Relaxed structures: CsRbHfF6

In CsRbHfF6, every Rb atom was replaced by K or Tl. Each began in the structure of CsRbHfF6, and the atoms and the lattice relaxed within its symmetry.

CsKHfF6 (P3m1), held on the lattice of CsRbHfF6, relaxed in PBEsol (Quantum ESPRESSO):
{"group": "P3m1", "cell": {"a": 6.228, "c": 4.904}, "sites": [["Cs", "1b", "1/3", "2/3", 0.3034], ["F", "3d", 0.1541, 0.3081, 0.7825], ["F", "3d", 0.3094, 0.1547, 0.2361], ["Hf", "1a", 0, 0, 0.0078], ["K", "1c", "2/3", "1/3", 0.6329]]}
